Relaxed structures: WIr3

Films of WIr3 were cut with (001) or (100) faces. Each has the bulk's composition, and bare surfaces. Indices refer to the conventional cell of the ordered crystal (Pmmn). On the hexagonal axes of the simpler crystal in which W and Ir aren't told apart, (001) is of the type {10-10} and (100) is of the type {0001}. The in-plane lattice was held at the bulk's, and all atoms relaxed.

WIr3 (Pmmn), relaxed in r2SCAN:
{"group": "Pmmn", "origin": 2, "cell": {"a": 4.365, "b": 5.522, "c": 4.807}, "sites": [["Ir", "2b", 0.25, 0.75, 0.1658], ["Ir", "4e", 0.25, 0.0051, 0.6705], ["W", "2a", 0.25, 0.25, 0.1685]]}

WIr3 (Pmmn), relaxed in PBEsol:
{"group": "Pmmn", "origin": 2, "cell": {"a": 4.353, "b": 5.501, "c": 4.789}, "sites": [["Ir", "2b", 0.25, 0.75, 0.1662], ["Ir", "4e", 0.25, 0.0046, 0.6702], ["W", "2a", 0.25, 0.25, 0.168]]}

The (001) surface of WIr3 (Pmmn), 9.6 Å film, relaxed in r2SCAN:
16
Lattice="4.3654 0 0 0 5.5226 0 0 0 20.9512" pbc="T T F"
Ir 2.183 1.403 6.597
Ir 2.183 4.119 6.597
Ir 0 2.761 7.185
W 0 0 7.31
Ir 2.183 0 8.88
W 2.183 2.761 8.867
Ir 0 1.342 9.661
Ir 0 4.18 9.661
Ir 2.183 1.419 11.29
Ir 2.183 4.104 11.29
W 0 0 12.084
Ir 0 2.761 12.071
W 2.183 2.761 13.641
Ir 2.183 0 13.767
Ir 0 1.358 14.354
Ir 0 4.164 14.354

The (001) surface of WIr3 (Pmmn), 9.6 Å film, relaxed in PBEsol:
16
Lattice="4.3526 0 0 0 5.5011 0 0 0 20.9512" pbc="T T F"
Ir 2.176 1.4 6.606
Ir 2.176 4.101 6.606
Ir 0 2.751 7.202
W 0 0 7.315
Ir 2.176 0 8.897
W 2.176 2.751 8.869
Ir 0 1.341 9.664
Ir 0 4.161 9.664
Ir 2.176 1.41 11.287
Ir 2.176 4.091 11.287
W 0 0 12.082
Ir 0 2.751 12.054
W 2.176 2.751 13.636
Ir 2.176 0 13.749
Ir 0 1.35 14.345
Ir 0 4.151 14.345

The (100) surface of WIr3 (Pmmn), 8.7 Å film, relaxed in r2SCAN:
16
Lattice="5.5226 0 0 0 4.8064 0 0 0 19.5287" pbc="T T F"
Ir 0 0.734 6.484
Ir 1.338 3.244 6.533
Ir 4.184 3.244 6.533
W 2.761 0.773 6.601
W 0 3.99 8.645
Ir 2.761 3.982 8.636
Ir 1.351 1.583 8.688
Ir 4.171 1.583 8.688
Ir 1.41 3.224 10.841
Ir 4.113 3.224 10.841
Ir 0 0.824 10.892
W 2.761 0.817 10.883
W 0 4.034 12.927
Ir 1.423 1.563 12.995
Ir 4.099 1.563 12.995
Ir 2.761 4.072 13.045

The (100) surface of WIr3 (Pmmn), 8.7 Å film, relaxed in PBEsol:
16
Lattice="5.5011 0 0 0 4.7888 0 0 0 19.5287" pbc="T T F"
Ir 0 0.737 6.497
Ir 1.335 3.227 6.545
Ir 4.166 3.227 6.545
W 2.751 0.776 6.6
Ir 2.751 3.971 8.643
Ir 1.349 1.579 8.69
Ir 4.153 1.579 8.69
W 0 3.979 8.653
Ir 1.402 3.21 10.839
Ir 4.099 3.21 10.839
Ir 0 0.818 10.886
W 2.751 0.81 10.876
W 0 4.013 12.929
Ir 1.415 1.562 12.984
Ir 4.086 1.562 12.984
Ir 2.751 4.051 13.031
